Relaxed structures: WMoTe4

In WMoTe4, every W atom was replaced by Re or Pt. Each began in the structure of WMoTe4, and the atoms and the lattice relaxed within its symmetry.

PtMoTe4 (P-6m2), relaxed in rev-vdW-DF2 (VASP):
{"group": "P-6m2", "cell": {"a": 3.648, "c": 13.268}, "sites": [["Mo", "1b", 0, 0, 0.5], ["Pt", "1e", "2/3", "1/3", 0], ["Te", "2g", 0, 0, 0.129], ["Te", "2i", "2/3", "1/3", 0.3663]]}
